Relaxed structures: YZrP2

One point defect at a time was put into YZrP2: P interstitial; Zr interstitial. The perfect cell has 28 atoms. Its lattice was held, and the atoms relaxed.

YZrP2 (R-3m), relaxed in r2SCAN+D3(BJ):
{"group": "R-3m", "cell": {"a": 3.831, "c": 18.994}, "sites": [["P", "6c", 0, 0, 0.245], ["Y", "3a", 0, 0, 0], ["Zr", "3b", 0, 0, 0.5]]}

A neutral P interstitial in YZrP2 (R-3m), 28-atom cell, relaxed in r2SCAN:
{"group": "R3", "cell": {"a": 10.189, "c": 19.089}, "sites": [["P", "3a", 0, 0, 0.0271], ["P", "3a", 0, 0, 0.1386], ["P", "3a", 0, 0, 0.5221], ["P", "9b", 0.0447, 0.8105, 0.6989], ["P", "9b", 0.0517, 0.7994, 0.1915], ["P", "9b", 0.1426, 0.4313, 0.0329], ["P", "9b", 0.1496, 0.4305, 0.5248], ["Y", "3a", 0, 0, 0.2807], ["Y", "9b", 0.0489, 0.8067, 0.9445], ["Y", "9b", 0.1431, 0.4303, 0.2773], ["Zr", "3a", 0, 0, 0.7785], ["Zr", "9b", 0.044, 0.8062, 0.4458], ["Zr", "9b", 0.1251, 0.4044, 0.7781]]}

A neutral P interstitial in YZrP2 (R-3m), 28-atom cell, relaxed in PBEsol:
{"group": "R3", "cell": {"a": 10.062, "c": 18.872}, "sites": [["P", "3a", 0, 0, 0.0185], ["P", "3a", 0, 0, 0.3937], ["P", "3a", 0, 0, 0.9036], ["P", "9b", 0.0435, 0.8101, 0.5693], ["P", "9b", 0.0495, 0.8025, 0.0622], ["P", "9b", 0.1413, 0.4301, 0.905], ["P", "9b", 0.1511, 0.4316, 0.3968], ["Y", "3a", 0, 0, 0.157], ["Y", "9b", 0.0496, 0.8087, 0.8172], ["Y", "9b", 0.1426, 0.4297, 0.1482], ["Zr", "3a", 0, 0, 0.6492], ["Zr", "9b", 0.0455, 0.8068, 0.317], ["Zr", "9b", 0.1239, 0.4011, 0.6484]]}

A neutral P interstitial in YZrP2 (R-3m), 28-atom cell, relaxed in r2SCAN+D3(BJ):
{"group": "R3", "cell": {"a": 10.137, "c": 18.994}, "sites": [["P", "3a", 0, 0, 0.0279], ["P", "3a", 0, 0, 0.1402], ["P", "3a", 0, 0, 0.5221], ["P", "9b", 0.0445, 0.8104, 0.6985], ["P", "9b", 0.0511, 0.8, 0.1914], ["P", "9b", 0.1423, 0.4312, 0.0329], ["P", "9b", 0.1499, 0.4307, 0.5249], ["Y", "3a", 0, 0, 0.2814], ["Y", "9b", 0.0491, 0.8073, 0.9447], ["Y", "9b", 0.143, 0.4301, 0.2771], ["Zr", "3a", 0, 0, 0.7783], ["Zr", "9b", 0.044, 0.806, 0.4457], ["Zr", "9b", 0.1252, 0.4043, 0.7778]]}

A neutral Zr interstitial in YZrP2 (R-3m), 28-atom cell, relaxed in r2SCAN:
{"group": "P-1", "cell": {"a": 8.666, "b": 8.666, "c": 8.666, "alpha": 72.01, "beta": 72.01, "gamma": 72.01}, "sites": [["P", "2i", 0.0444, 0.3883, 0.3264], ["P", "2i", 0.104, 0.1772, 0.9561], ["P", "2i", 0.1312, 0.9848, 0.6293], ["P", "2i", 0.2581, 0.7468, 0.2402], ["P", "2i", 0.3246, 0.5456, 0.899], ["P", "2i", 0.3667, 0.3749, 0.5398], ["P", "2i", 0.4825, 0.1044, 0.2089], ["Y", "1c", 0, 0.5, 0], ["Y", "2i", 0.1619, 0.0709, 0.2728], ["Y", "2i", 0.283, 0.6782, 0.574], ["Y", "2i", 0.4246, 0.2225, 0.8685], ["Zr", "2i", 0.0405, 0.3043, 0.655], ["Zr", "2i", 0.2044, 0.8553, 0.935], ["Zr", "2i", 0.3549, 0.4372, 0.2127], ["Zr", "2i", 0.3728, 0.0984, 0.5444]]}

A neutral Zr interstitial in YZrP2 (R-3m), 28-atom cell, relaxed in PBEsol:
{"group": "P-1", "cell": {"a": 8.563, "b": 8.563, "c": 8.563, "alpha": 71.97, "beta": 71.97, "gamma": 71.97}, "sites": [["P", "2i", 0.0113, 0.3703, 0.8719], ["P", "2i", 0.1044, 0.2082, 0.4838], ["P", "2i", 0.1775, 0.9558, 0.1044], ["P", "2i", 0.2538, 0.7591, 0.7414], ["P", "2i", 0.3788, 0.5407, 0.3646], ["P", "2i", 0.3855, 0.3269, 0.0431], ["P", "2i", 0.4542, 0.1018, 0.6754], ["Y", "1d", 0.5, 0, 0], ["Y", "2i", 0.0704, 0.2719, 0.1644], ["Y", "2i", 0.2219, 0.869, 0.4245], ["Y", "2i", 0.3172, 0.4258, 0.7165], ["Zr", "2i", 0.0994, 0.545, 0.3732], ["Zr", "2i", 0.1443, 0.0645, 0.7962], ["Zr", "2i", 0.3074, 0.6545, 0.0394], ["Zr", "2i", 0.4364, 0.2122, 0.3549]]}

A neutral Zr interstitial in YZrP2 (R-3m), 28-atom cell, relaxed in r2SCAN+D3(BJ):
{"group": "P-1", "cell": {"a": 8.622, "b": 8.622, "c": 8.622, "alpha": 72.01, "beta": 72.01, "gamma": 72.01}, "sites": [["P", "2i", 0.0439, 0.3878, 0.3263], ["P", "2i", 0.1043, 0.1772, 0.9562], ["P", "2i", 0.1309, 0.9854, 0.6293], ["P", "2i", 0.258, 0.7468, 0.2406], ["P", "2i", 0.3246, 0.5456, 0.8988], ["P", "2i", 0.3667, 0.3757, 0.54], ["P", "2i", 0.4827, 0.1047, 0.208], ["Y", "1c", 0, 0.5, 0], ["Y", "2i", 0.1624, 0.0707, 0.2729], ["Y", "2i", 0.283, 0.6792, 0.574], ["Y", "2i", 0.4246, 0.2222, 0.8686], ["Zr", "2i", 0.0411, 0.3045, 0.6545], ["Zr", "2i", 0.2043, 0.8554, 0.9352], ["Zr", "2i", 0.3547, 0.4369, 0.2128], ["Zr", "2i", 0.3734, 0.0985, 0.5444]]}
